Relaxed structures: AgAlS2

Hydrostatic pressure was applied to AgAlS2. The atoms and the lattice relaxed at each pressure.

AgAlS2 (P-4m2), relaxed in BEEF-vdW (VASP):
{"group": "P-4m2", "cell": {"a": 3.759, "c": 6.225}, "sites": [["Ag", "1a", 0, 0, 0], ["Al", "1c", 0.5, 0.5, 0.5], ["S", "2g", 0, 0.5, 0.2902]]}

AgAlS2 (P-4m2), relaxed in LDA (VASP):
{"group": "P-4m2", "cell": {"a": 3.718, "c": 5.83}, "sites": [["Ag", "1a", 0, 0, 0], ["Al", "1c", 0.5, 0.5, 0.5], ["S", "2g", 0, 0.5, 0.2785]]}

AgAlS2 (P-4m2), relaxed in r2SCAN+D3(BJ)-ATM (our DFT code):
{"group": "P-4m2", "cell": {"a": 3.714, "c": 6.07}, "sites": [["Ag", "1a", 0, 0, 0], ["Al", "1c", 0.5, 0.5, 0.5], ["S", "2g", 0, 0.5, 0.2861]]}

AgAlS2 (P-4m2), relaxed in r2SCANh (VASP):
{"group": "P-4m2", "cell": {"a": 3.72, "c": 6.097}, "sites": [["Ag", "1a", 0, 0, 0], ["Al", "1c", 0.5, 0.5, 0.5], ["S", "2g", 0, 0.5, 0.2874]]}

AgAlS2 (P-4m2), relaxed in rev-vdW-DF2 (CP2K):
{"group": "P-4m2", "cell": {"a": 3.736, "c": 6.115}, "sites": [["Ag", "1a", 0, 0, 0], ["Al", "1c", 0.5, 0.5, 0.5], ["S", "2g", 0, 0.5, 0.2853]]}

AgAlS2 (P-4m2), at 0.5 GPa, relaxed in r2SCAN (our DFT code):
{"group": "P-4m2", "cell": {"a": 3.72, "c": 6.081}, "sites": [["Ag", "1a", 0, 0, 0], ["Al", "1c", 0.5, 0.5, 0.5], ["S", "2g", 0, 0.5, 0.2863]]}

AgAlS2 (P-4m2), at 0.5 GPa, relaxed in PBEsol (our DFT code):
{"group": "P-4m2", "cell": {"a": 3.726, "c": 5.916}, "sites": [["Ag", "1a", 0, 0, 0], ["Al", "1c", 0.5, 0.5, 0.5], ["S", "2g", 0, 0.5, 0.2802]]}

AgAlS2 (P-4m2), at 0.5 GPa, relaxed in BEEF-vdW (VASP):
{"group": "P-4m2", "cell": {"a": 3.748, "c": 6.21}, "sites": [["Ag", "1a", 0, 0, 0], ["Al", "1c", 0.5, 0.5, 0.5], ["S", "2g", 0, 0.5, 0.2898]]}

AgAlS2 (P-4m2), at 0.5 GPa, relaxed in r2SCAN+D3(BJ)-ATM (our DFT code):
{"group": "P-4m2", "cell": {"a": 3.705, "c": 6.06}, "sites": [["Ag", "1a", 0, 0, 0], ["Al", "1c", 0.5, 0.5, 0.5], ["S", "2g", 0, 0.5, 0.2858]]}

AgAlS2 (P-4m2), at 0.5 GPa, relaxed in HSE06 (our DFT code):
{"group": "P-4m2", "cell": {"a": 3.729, "c": 6.097}, "sites": [["Ag", "1a", 0, 0, 0], ["Al", "1c", 0.5, 0.5, 0.5], ["S", "2g", 0, 0.5, 0.2875]]}

AgAlS2 (P-4m2), at 0.5 GPa, relaxed in r2SCANh (VASP):
{"group": "P-4m2", "cell": {"a": 3.711, "c": 6.085}, "sites": [["Ag", "1a", 0, 0, 0], ["Al", "1c", 0.5, 0.5, 0.5], ["S", "2g", 0, 0.5, 0.2871]]}

AgAlS2 (P-4m2), at 0.5 GPa, relaxed in rev-vdW-DF2 (CP2K):
{"group": "P-4m2", "cell": {"a": 3.726, "c": 6.104}, "sites": [["Ag", "1a", 0, 0, 0], ["Al", "1c", 0.5, 0.5, 0.5], ["S", "2g", 0, 0.5, 0.285]]}

AgAlS2 (P-4m2), at 1 GPa, relaxed in r2SCAN (our DFT code):
{"group": "P-4m2", "cell": {"a": 3.711, "c": 6.07}, "sites": [["Ag", "1a", 0, 0, 0], ["Al", "1c", 0.5, 0.5, 0.5], ["S", "2g", 0, 0.5, 0.286]]}

AgAlS2 (P-4m2), at 1 GPa, relaxed in PBEsol (our DFT code):
{"group": "P-4m2", "cell": {"a": 3.717, "c": 5.907}, "sites": [["Ag", "1a", 0, 0, 0], ["Al", "1c", 0.5, 0.5, 0.5], ["S", "2g", 0, 0.5, 0.28]]}

AgAlS2 (P-4m2), at 1 GPa, relaxed in BEEF-vdW (VASP):
{"group": "P-4m2", "cell": {"a": 3.737, "c": 6.195}, "sites": [["Ag", "1a", 0, 0, 0], ["Al", "1c", 0.5, 0.5, 0.5], ["S", "2g", 0, 0.5, 0.2894]]}

AgAlS2 (P-4m2), at 1 GPa, relaxed in r2SCAN+D3(BJ)-ATM (our DFT code):
{"group": "P-4m2", "cell": {"a": 3.696, "c": 6.05}, "sites": [["Ag", "1a", 0, 0, 0], ["Al", "1c", 0.5, 0.5, 0.5], ["S", "2g", 0, 0.5, 0.2855]]}

AgAlS2 (P-4m2), at 1 GPa, relaxed in HSE06 (our DFT code):
{"group": "P-4m2", "cell": {"a": 3.72, "c": 6.085}, "sites": [["Ag", "1a", 0, 0, 0], ["Al", "1c", 0.5, 0.5, 0.5], ["S", "2g", 0, 0.5, 0.2871]]}

AgAlS2 (P-4m2), at 1 GPa, relaxed in r2SCANh (VASP):
{"group": "P-4m2", "cell": {"a": 3.702, "c": 6.074}, "sites": [["Ag", "1a", 0, 0, 0], ["Al", "1c", 0.5, 0.5, 0.5], ["S", "2g", 0, 0.5, 0.2868]]}

AgAlS2 (P-4m2), at 1 GPa, relaxed in rev-vdW-DF2 (CP2K):
{"group": "P-4m2", "cell": {"a": 3.716, "c": 6.093}, "sites": [["Ag", "1a", 0, 0, 0], ["Al", "1c", 0.5, 0.5, 0.5], ["S", "2g", 0, 0.5, 0.2847]]}

AgAlS2 (P-4m2), at 1.5 GPa, relaxed in r2SCAN (our DFT code):
{"group": "P-4m2", "cell": {"a": 3.702, "c": 6.06}, "sites": [["Ag", "1a", 0, 0, 0], ["Al", "1c", 0.5, 0.5, 0.5], ["S", "2g", 0, 0.5, 0.2857]]}

AgAlS2 (P-4m2), at 1.5 GPa, relaxed in PBEsol (our DFT code):
{"group": "P-4m2", "cell": {"a": 3.708, "c": 5.899}, "sites": [["Ag", "1a", 0, 0, 0], ["Al", "1c", 0.5, 0.5, 0.5], ["S", "2g", 0, 0.5, 0.2798]]}

AgAlS2 (P-4m2), at 1.5 GPa, relaxed in BEEF-vdW (VASP):
{"group": "P-4m2", "cell": {"a": 3.727, "c": 6.182}, "sites": [["Ag", "1a", 0, 0, 0], ["Al", "1c", 0.5, 0.5, 0.5], ["S", "2g", 0, 0.5, 0.289]]}

AgAlS2 (P-4m2), at 1.5 GPa, relaxed in LDA (VASP):
{"group": "P-4m2", "cell": {"a": 3.693, "c": 5.807}, "sites": [["Ag", "1a", 0, 0, 0], ["Al", "1c", 0.5, 0.5, 0.5], ["S", "2g", 0, 0.5, 0.278]]}

AgAlS2 (P-4m2), at 1.5 GPa, relaxed in r2SCAN+D3(BJ)-ATM (our DFT code):
{"group": "P-4m2", "cell": {"a": 3.687, "c": 6.04}, "sites": [["Ag", "1a", 0, 0, 0], ["Al", "1c", 0.5, 0.5, 0.5], ["S", "2g", 0, 0.5, 0.2852]]}

AgAlS2 (P-4m2), at 1.5 GPa, relaxed in HSE06 (our DFT code):
{"group": "P-4m2", "cell": {"a": 3.71, "c": 6.074}, "sites": [["Ag", "1a", 0, 0, 0], ["Al", "1c", 0.5, 0.5, 0.5], ["S", "2g", 0, 0.5, 0.2868]]}

AgAlS2 (P-4m2), at 1.5 GPa, relaxed in r2SCANh (VASP):
{"group": "P-4m2", "cell": {"a": 3.693, "c": 6.064}, "sites": [["Ag", "1a", 0, 0, 0], ["Al", "1c", 0.5, 0.5, 0.5], ["S", "2g", 0, 0.5, 0.2865]]}

AgAlS2 (P-4m2), at 1.5 GPa, relaxed in rev-vdW-DF2 (CP2K):
{"group": "P-4m2", "cell": {"a": 3.706, "c": 6.084}, "sites": [["Ag", "1a", 0, 0, 0], ["Al", "1c", 0.5, 0.5, 0.5], ["S", "2g", 0, 0.5, 0.2845]]}
